Relaxed structures: W2Se3Te

The Se and Te atoms of W2Se3Te were arranged in different patterns on the sites that they share. All patterns used one cell of 12 atoms with 8 of these sites, and the atoms and the lattice relaxed.

W2Se3Te (Imm2), Imm2 order with 36% unlike pairs, relaxed in rVV10:
{"group": "Imm2", "cell": {"a": 3.41, "b": 27.214, "c": 5.892}, "sites": [["Se", "4d", 0, 0.0618, 0.3319], ["Se", "4d", 0, 0.3109, 0.6664], ["Se", "4d", 0, 0.4385, 0.3335], ["Te", "4d", 0, 0.1792, 0.668], ["W", "2a", 0, 0, 0.6655], ["W", "2b", 0, 0.5, 0.6669], ["W", "4d", 0, 0.2499, 0.3339]]}

W2Se3Te (Imm2), Imm2 order with 29% unlike pairs, relaxed in rVV10:
{"group": "Imm2", "cell": {"a": 3.413, "b": 27.093, "c": 5.901}, "sites": [["Se", "4d", 0, 0.0628, 0.6668], ["Se", "4d", 0, 0.1881, 0.3326], ["Se", "4d", 0, 0.3119, 0.3301], ["Te", "4d", 0, 0.4307, 0.664], ["W", "2a", 0, 0, 0.3418], ["W", "2b", 0, 0.5, 0.3223], ["W", "4d", 0, 0.2502, 0.6648]]}
